Relaxed structures: CaF2

The amount of Ba in CaF2 was varied, by putting it in place of one Ca atom in cells of 48, 24 and 12 atoms. In each cell the atoms and the lattice relaxed.

CaF2 (Pnma), relaxed in HISS:
{"group": "Pnma", "cell": {"a": 5.937, "b": 3.584, "c": 6.988}, "sites": [["Ca", "4c", 0.2497, 0.75, 0.3918], ["F", "4c", 0.0175, 0.75, 0.6622], ["F", "4c", 0.142, 0.75, 0.0759]]}

Ba substituting for Ca in CaF2 (Pnma), 6.25% Ba, relaxed in HSE06:
48
Lattice="-6.0206 0 -7.0909 6.003 0 -7.076 6.0118 -7.312 0.0075" pbc="T T T"
F 0.895 -0.935 -13.596
F 2.889 -2.844 -13.076
F 5.87 -6.398 -11.75
Ca 1.51 -4.545 -11.393
Ca 1.438 -0.934 -11.351
F 3.824 -4.593 -11.159
F 7.949 -6.398 -10.064
F 2.183 -2.713 -10.066
F 2.099 -6.398 -10.023
Ca 4.498 -6.398 -9.879
Ca 4.517 -2.791 -9.895
F 6.033 -4.53 -9.486
F 0.16 -4.365 -9.501
F 0.022 -0.954 -9.494
F 3.092 -4.567 -8.214
F -2.92 -0.917 -8.221
F 3.062 -0.843 -8.175
Ca 1.479 -2.747 -7.852
Ca 7.491 -2.737 -7.845
Ca 1.6 -6.398 -7.738
Ca 7.474 -6.398 -7.737
F 5.138 -6.398 -7.648
F -0.887 -2.777 -7.632
F 5.125 -2.707 -7.625
F 0.795 -0.948 -6.552
F 0.904 -4.549 -6.512
F 6.807 -4.536 -6.544
Ca 4.481 -4.531 -6.385
Ca -1.531 -0.953 -6.392
Ca -1.505 -4.566 -6.303
Ca 4.506 -0.918 -6.295
F 2.897 -2.64 -5.993
F 2.981 -6.398 -5.924
F 8.913 -6.398 -5.918
F 6.07 -6.398 -4.762
F -0.087 -2.801 -4.689
F 5.924 -2.683 -4.681
Ca 1.447 -4.55 -4.268
Ca 1.519 -0.939 -4.31
F 3.807 -4.429 -4.206
F -2.205 -1.055 -4.214
F 3.833 -0.891 -4.076
F 2.192 -2.771 -2.983
Ca 4.525 -2.693 -2.812
Ba 4.497 -6.398 -2.73
F 0.169 -1.119 -2.418
F 3.071 -4.641 -1.091
F 5.308 -6.398 -0.347

Ba substituting for Ca in CaF2 (Pnma), 6.25% Ba, relaxed in PBEsol:
48
Lattice="-5.9609 0 -7.0238 5.9444 0 -7.0098 5.9526 -7.2239 0.007" pbc="T T T"
F 0.888 -0.925 -13.48
F 2.845 -2.805 -12.938
F 5.805 -6.321 -11.646
Ca 1.498 -4.489 -11.304
Ca 1.431 -0.921 -11.26
F 3.791 -4.54 -11.045
F 7.877 -6.321 -9.975
F 2.159 -2.683 -9.984
F 2.064 -6.321 -9.947
Ca 4.45 -6.321 -9.77
Ca 4.469 -2.758 -9.785
F 5.994 -4.477 -9.381
F 0.175 -4.311 -9.396
F 0.042 -0.941 -9.388
F 3.08 -4.517 -8.155
F -2.873 -0.901 -8.162
F 3.043 -0.846 -8.105
Ca 1.462 -2.712 -7.795
Ca 7.415 -2.706 -7.788
Ca 1.58 -6.321 -7.682
Ca 7.399 -6.321 -7.683
F 5.083 -6.321 -7.564
F -0.881 -2.742 -7.551
F 5.072 -2.676 -7.544
F 0.897 -4.493 -6.464
F 6.745 -4.48 -6.492
F 0.792 -0.938 -6.499
Ca 4.44 -4.48 -6.31
Ca -1.512 -0.938 -6.317
Ca -1.487 -4.508 -6.228
Ca 4.466 -0.91 -6.221
F 2.931 -6.321 -5.853
F 8.809 -6.321 -5.852
F 2.853 -2.613 -5.921
F 5.983 -6.321 -4.745
F -0.102 -2.767 -4.655
F 5.851 -2.651 -4.648
Ca 1.506 -0.929 -4.287
Ca 1.44 -4.497 -4.243
F 3.774 -4.374 -4.156
F -2.178 -1.044 -4.163
F 3.799 -0.878 -4.028
F 2.168 -2.735 -2.967
Ca 4.478 -2.66 -2.768
Ba 4.461 -6.321 -2.696
F 0.183 -1.107 -2.379
F 3.051 -4.572 -1.088
F 5.251 -6.321 -0.331

Ba substituting for Ca in CaF2 (Pnma), 6.25% Ba, relaxed in r2SCAN:
48
Lattice="-5.9807 0 -7.0404 5.9725 0 -7.0335 5.9766 -7.2248 0.0035" pbc="T T T"
F 0.905 -0.925 -13.534
F 2.848 -2.803 -12.958
F 5.826 -6.322 -11.688
Ca 1.517 -4.486 -11.358
Ca 1.455 -0.921 -11.311
F 3.815 -4.545 -11.064
F 2.056 -6.322 -9.993
F 7.919 -6.322 -10.019
F 2.172 -2.685 -10.03
Ca 4.463 -6.322 -9.782
Ca 4.485 -2.763 -9.796
F 6.045 -4.478 -9.396
F 0.2 -4.3 -9.411
F 0.069 -0.941 -9.4
F 3.115 -4.523 -8.196
F -2.862 -0.895 -8.199
F 3.065 -0.862 -8.132
Ca 1.466 -2.71 -7.838
Ca 7.443 -2.709 -7.834
Ca 1.585 -6.322 -7.72
Ca 7.426 -6.322 -7.73
F 5.104 -6.322 -7.579
F -0.886 -2.74 -7.561
F 5.091 -2.678 -7.557
F 0.909 -4.494 -6.497
F 6.78 -4.48 -6.525
F 0.803 -0.938 -6.529
Ca 4.472 -4.484 -6.314
Ca -1.505 -0.935 -6.317
Ca -1.48 -4.504 -6.224
Ca 4.497 -0.915 -6.22
F 2.928 -6.322 -5.854
F 8.832 -6.322 -5.863
F 2.852 -2.616 -5.922
F 5.978 -6.322 -4.797
F -0.118 -2.774 -4.682
F 5.858 -2.644 -4.679
Ca 1.459 -4.498 -4.274
Ca 1.522 -0.933 -4.321
F 3.798 -4.368 -4.159
F -2.178 -1.051 -4.162
F 3.819 -0.874 -4.027
F 2.176 -2.733 -2.993
Ca 4.489 -2.655 -2.759
Ba 4.49 -6.322 -2.697
F 0.204 -1.119 -2.374
F 3.07 -4.557 -1.095
F 5.266 -6.322 -0.319

Ba substituting for Ca in CaF2 (Pnma), 6.25% Ba, relaxed in HISS:
48
Lattice="-5.9967 0 -7.0619 5.9811 0 -7.0487 5.9889 -7.2648 0.0066" pbc="T T T"
F 0.895 -0.929 -13.552
F 2.868 -2.822 -13.013
F 5.846 -6.357 -11.707
Ca 1.51 -4.514 -11.365
Ca 1.441 -0.926 -11.319
F 3.815 -4.566 -11.106
F 2.079 -6.357 -9.998
F 7.924 -6.357 -10.03
F 2.174 -2.698 -10.038
Ca 4.476 -6.357 -9.826
Ca 4.495 -2.774 -9.841
F 0.173 -4.331 -9.453
F 6.026 -4.502 -9.438
F 0.037 -0.947 -9.444
F 3.093 -4.542 -8.194
F -2.895 -0.906 -8.201
F 3.058 -0.847 -8.146
Ca 1.47 -2.728 -7.837
Ca 7.459 -2.72 -7.831
Ca 1.59 -6.357 -7.722
Ca 7.443 -6.357 -7.724
F 5.115 -6.357 -7.608
F -0.886 -2.757 -7.595
F 5.102 -2.692 -7.588
F 0.903 -4.52 -6.497
F 6.785 -4.506 -6.527
F 0.796 -0.943 -6.534
Ca -1.52 -0.944 -6.353
Ca -1.493 -4.533 -6.263
Ca 4.469 -4.505 -6.346
Ca 4.496 -0.915 -6.256
F 2.876 -2.626 -5.958
F 2.957 -6.357 -5.889
F 8.868 -6.357 -5.888
F 6.027 -6.357 -4.765
F -0.099 -2.785 -4.679
F 5.89 -2.664 -4.672
Ca 1.449 -4.522 -4.264
Ca 1.518 -0.935 -4.31
F 3.797 -4.399 -4.18
F -2.192 -1.05 -4.186
F 3.823 -0.883 -4.051
F 2.182 -2.751 -2.983
Ca 4.503 -2.674 -2.786
Ba 4.486 -6.357 -2.709
F 0.181 -1.117 -2.397
F 3.065 -4.601 -1.091
F 5.284 -6.357 -0.333

Ba substituting for Ca in CaF2 (Pnma), 12.5% Ba, relaxed in HSE06:
24
Lattice="-6.108 3.6957 -0.0219 6.108 3.6957 0.0219 -0.0258 -3.6957 -7.1103" pbc="T T T"
F 0.921 -0.904 -6.543
F 0.921 2.752 -6.543
Ca -1.546 -0.958 -6.374
Ca -1.546 2.806 -6.374
F 3.051 0.924 -6.316
F -3.115 0.924 -5.894
F -0.031 0.924 -4.789
F -0.107 4.62 -4.705
Ca 1.44 -0.95 -4.269
Ca 1.44 2.798 -4.269
F 3.773 2.579 -4.191
F -2.335 2.964 -4.212
F -4.028 0.924 -3.027
F 1.956 0.924 -2.932
Ca -1.622 4.62 -2.755
Ba -1.539 0.924 -2.744
F 0.069 -1.159 -2.392
F 0.069 3.007 -2.392
F 3.247 2.62 -1.187
F -2.861 2.923 -1.209
Ca 1.379 4.62 -0.771
Ca 1.669 0.924 -0.601
F -0.636 0.924 -0.398
F -0.88 4.62 -0.437

Ba substituting for Ca in CaF2 (Pnma), 12.5% Ba, relaxed in PBEsol:
24
Lattice="-6.0326 3.6511 -0.0193 6.0326 3.6511 0.0193 -0.0227 -3.6511 -7.0539" pbc="T T T"
F 0.902 -0.893 -6.501
F 0.902 2.719 -6.501
Ca -1.52 -0.943 -6.308
Ca -1.52 2.769 -6.308
F 2.993 0.913 -6.213
F -3.09 0.913 -5.838
F -0.045 0.913 -4.776
F -0.114 4.564 -4.674
Ca 1.435 -0.936 -4.257
Ca 1.435 2.762 -4.257
F -2.292 2.924 -4.166
F 3.74 2.552 -4.147
F -3.974 0.913 -3.022
F 1.942 0.913 -2.919
Ba -1.509 0.913 -2.717
Ca -1.59 4.564 -2.728
F 0.092 -1.141 -2.364
F 0.092 2.967 -2.364
F 3.193 2.617 -1.172
F -2.84 2.859 -1.191
Ca 1.38 4.564 -0.781
Ca 1.641 0.913 -0.612
F -0.644 0.913 -0.382
F -0.882 4.564 -0.449

Ba substituting for Ca in CaF2 (Pnma), 12.5% Ba, relaxed in r2SCAN:
24
Lattice="-6.0503 3.6552 -0.017 6.0503 3.6552 0.017 -0.0199 -3.6552 -7.0839" pbc="T T T"
F 0.903 -0.896 -6.541
F 0.903 2.723 -6.541
Ca -1.515 -0.941 -6.317
Ca -1.515 2.768 -6.317
F 2.981 0.914 -6.208
F -3.116 0.914 -5.846
F -0.062 0.914 -4.825
F -0.118 4.569 -4.702
Ca 1.455 -0.938 -4.298
Ca 1.455 2.765 -4.298
F 3.763 2.55 -4.155
F -2.288 2.932 -4.172
F -3.978 0.914 -3.052
F 1.942 0.914 -2.946
Ba -1.502 0.914 -2.723
Ca -1.593 4.569 -2.725
F -5.933 2.506 -2.378
F 0.117 2.977 -2.361
F 3.197 2.625 -1.174
F -2.853 2.858 -1.191
Ca 1.387 4.569 -0.803
Ca 1.635 0.914 -0.629
F -0.895 4.569 -0.451
F -0.659 0.914 -0.369

Ba substituting for Ca in CaF2 (Pnma), 12.5% Ba, relaxed in HISS:
24
Lattice="-6.0736 3.6733 -0.0198 6.0736 3.6733 0.0198 -0.0233 -3.6733 -7.0923" pbc="T T T"
F 0.91 -0.899 -6.534
F 0.91 2.736 -6.534
Ca -1.529 -0.95 -6.344
F 3.022 0.918 -6.267
Ca -1.529 2.786 -6.344
F -3.104 0.918 -5.873
F -0.039 0.918 -4.793
F -0.112 4.592 -4.697
Ca 1.442 -0.943 -4.275
Ca 1.442 2.779 -4.275
F 3.762 2.567 -4.171
F -2.312 2.943 -4.191
F -4.004 0.918 -3.035
F 1.953 0.918 -2.933
Ba -1.524 0.918 -2.73
Ca -1.608 4.592 -2.741
F 0.086 -1.151 -2.379
F 0.086 2.988 -2.379
F 3.218 2.623 -1.181
F -2.855 2.887 -1.201
Ca 1.381 4.592 -0.785
Ca 1.653 0.918 -0.612
F -0.642 0.918 -0.386
F -0.885 4.592 -0.447

Ba substituting for Ca in CaF2 (Pnma), 25% Ba, relaxed in HSE06:
12
Lattice="0 -3.7598 0 -6.2184 0 -0.0567 -0.0667 0 -7.2657" pbc="T T T"
F -5.34 -0.94 -6.721
Ca -1.665 -0.94 -6.581
F -3.167 -2.82 -6.331
F -6.212 -2.82 -4.871
Ca -4.791 -0.94 -4.407
F -2.451 -0.94 -4.449
F -4.191 -2.82 -3.072
Ba -1.635 -2.82 -2.82
F -6.057 -0.94 -2.454
F -2.982 -0.94 -1.2
Ca -4.681 -2.82 -0.705
F -0.757 -2.82 -0.382

Ba substituting for Ca in CaF2 (Pnma), 25% Ba, relaxed in PBEsol:
12
Lattice="0 -3.7058 0 -6.1448 0 -0.0366 -0.043 0 -7.2008" pbc="T T T"
F -5.259 -0.926 -6.65
Ca -1.614 -0.926 -6.494
F -3.126 -2.779 -6.246
F -6.161 -2.779 -4.828
Ca -4.715 -0.926 -4.376
F -2.402 -0.926 -4.387
F -4.132 -2.779 -3.064
Ba -1.6 -2.779 -2.776
F -5.936 -0.926 -2.377
F -2.946 -0.926 -1.182
Ca -4.624 -2.779 -0.712
F -0.756 -2.779 -0.368

Ba substituting for Ca in CaF2 (Pnma), 25% Ba, relaxed in r2SCAN:
12
Lattice="0 -3.7028 0 -6.1631 0 -0.026 -0.0305 0 -7.242" pbc="T T T"
F -5.274 -0.926 -6.689
Ca -1.596 -0.926 -6.505
F -3.154 -2.777 -6.248
F -0.034 -2.777 -4.842
Ca -4.704 -0.926 -4.428
F -2.39 -0.926 -4.399
F -4.137 -2.777 -3.109
Ba -1.592 -2.777 -2.778
F -5.901 -0.926 -2.345
F -2.962 -0.926 -1.172
Ca -4.645 -2.777 -0.735
F -0.773 -2.777 -0.357

Ba substituting for Ca in CaF2 (Pnma), 25% Ba, relaxed in HISS:
12
Lattice="0 -3.7308 0 -6.1901 0 -0.042 -0.0494 0 -7.247" pbc="T T T"
F -5.303 -0.933 -6.694
Ca -1.632 -0.933 -6.543
F -3.143 -2.798 -6.3
F -6.197 -2.798 -4.854
Ca -4.755 -0.933 -4.401
F -2.426 -0.933 -4.421
F -4.166 -2.798 -3.079
Ba -1.619 -2.798 -2.797
F -5.994 -0.933 -2.406
F -2.971 -0.933 -1.192
Ca -4.661 -2.798 -0.715
F -0.759 -2.798 -0.374
